TaCoNi2Al4 (P4/mmm)

This crystal was built from TiCoNi2Al4 (P4/mmm; itself made from NiAl by substitution) by replacing Ti by Ta.

How was it computed?
VASP relaxed the cell in r2SCAN, with PBE PAW potentials (Al, Co, Ni, Ta_pv), a 450 eV cutoff, Gaussian smearing of 0.1 eV. That geometry also served for the hybrid HSE06 (VASP) and LDA (VASP). A copy was also relaxed with the machine-learned potential PET-OMat-S.

Computing times, on virtual CPUs of a shared Intel Xeon server
Method | k-points | One run
r2SCAN (VASP) | 9×9×6 | not given
LDA (VASP) | 9×9×6 | not given
LAK (VASP) | 9×9×6 | not given
MS-B86bl (VASP) | 9×9×6 | not given
HSE06 (VASP) | 8×8×6 | not given
PET-OMat-S | n/a | under 1 s on 1 CPU
PBEsol+DMFT (w2dynamics) | 10×10×6 | 8.7 min on 8 CPUs
One run is the wall time to compute the 8-atom cell from scratch, at fixed geometry with those k-points, plus any analysis of its bands, orbitals and charges, which differs between methods. HSE06 (VASP) takes its exact exchange from every second k-point along each axis. DMFT's k-points and times are for primitive cells, which can have fewer atoms, and one run covers its bands and all the iterations of its loop.

r2SCAN tends to overstate a metal's moments. HSE06 tends to make a metal's bands too wide and its moments too large, so a GGA is often nearer to measurement. The density of states is a broadened average over interpolated bands, and can be 20% or more from the value at the Fermi level itself. The spins were started parallel, and another order may lie lower.

Where are the atoms?
{"space_group": "P4/mmm (No. 123)", "abc_angstrom": [3.962, 3.962, 6.654], "angles": [90, 90, 90], "sites": [["Al", "4i", 0, 0.5, 0.2782], ["Ta", "1c", 0.5, 0.5, 0], ["Co", "1a", 0, 0, 0], ["Ni", "1b", 0, 0, 0.5], ["Ni", "1d", 0.5, 0.5, 0.5]]}

What does the calculation predict?
Formation energy (eV/atom): r2SCAN gives −0.440, PET-OMat-S gives −0.408
Spin moment per atom (μB): r2SCAN gives 0.16, HSE06 gives 0.18, LDA gives 0.09
Volume per atom (Å³): r2SCAN gives 13.06, PET-OMat-S gives 13.32
Bulk modulus (GPa): PET-OMat-S gives 148
Density of states at E_F (states/eV per atom): r2SCAN gives 0.37, HSE06 gives 0.21, LDA gives 0.49

It has no band gap in r2SCAN, and the states at the Fermi level are mainly Co d and Ni d. It has none in HSE06 either. Dynamical mean-field theory (PBEsol+DMFT in w2dynamics; U = 7.3 eV and J = 0.88 eV on Co d; U = 8.5 eV and J = 0.93 eV on Ni d) describes the paramagnet at 600 K. Such results depend on U and J. The paramagnet is a Fermi liquid. It has a mass enhancement of 1.5 and no large unscreened d moment.

What is known of its stability?
At 0 K, PET-OMat-S finds a vibration that is very soft or unstable.